Cubic KZnSb from first principles

KZnSb was built from NaZnSb (F-43m) by replacing Na by K.

Method
Structure relaxed by r2SCAN in the program VASP. Relaxed separately: the hybrid HSE06 (VASP), PBEsol (Quantum ESPRESSO) and the machine-learned potential PET-OMat-S.

Computing times, on virtual CPUs of a shared Intel Xeon server
Method | k-points | One run
r2SCAN (VASP) | 8×8×8 | not given
r2SCAN (GPAW) | 8×8×8 | 74 s on 2 CPUs
PBEsol (Quantum ESPRESSO) | 8×8×8 | not given
r2SCAN+D3(BJ) (GPAW) | 8×8×8 | 82 s on 2 CPUs
mTASK (VASP) | 8×8×8 | not given
HSE06 (VASP) | 4×4×4 | not given
PET-OMat-S | n/a | under 1 s on 1 CPU
One run is the wall time to compute the 3-atom cell from scratch, at fixed geometry with those k-points, plus any analysis of its bands, orbitals and charges, which differs between methods. Semilocal runs correct the energies, forces and stresses of HSE06 (VASP) for a coarse k-mesh, and a single run's time leaves them out.

A machine-learned potential finds that this structure, once disturbed, distorts and gains at least 185 meV per atom.

Structure
Cubic, F-43m (No. 216), with a = 6.940 Å
K 4a (0, 0, 0)
Zn 4c (1/4, 1/4, 1/4)
Sb 4b (0, 0, 1/2)

Stability
At 0 K, PBEsol finds no imaginary vibration at the zone centre, though PET-OMat-S finds almost no stiffness against one strain.

Properties
Property | r2SCAN | HSE06 | PBEsol | PET-OMat-S
Formation energy (eV/atom) | −0.230 | −0.182 | −0.123 | −0.139
Volume per atom (Å³) | 27.86 | 28.15 | 26.71 | 28.97
Bulk modulus (GPa) | n/a | n/a | 35 | n/a
Shear modulus (GPa) | n/a | n/a | 11 | n/a
Highest TO phonon at Γ (cm⁻¹) | n/a | n/a | 178 | 163

It has no band gap in r2SCAN. It has none in HSE06 either. The hybrid TPSSh in the program VASP has no result, as it failed a test of convergence.

Experiment
A sample of this composition has been made, with a cell that fits P63/mmc (quoted by Owens-Baird et al., 2020).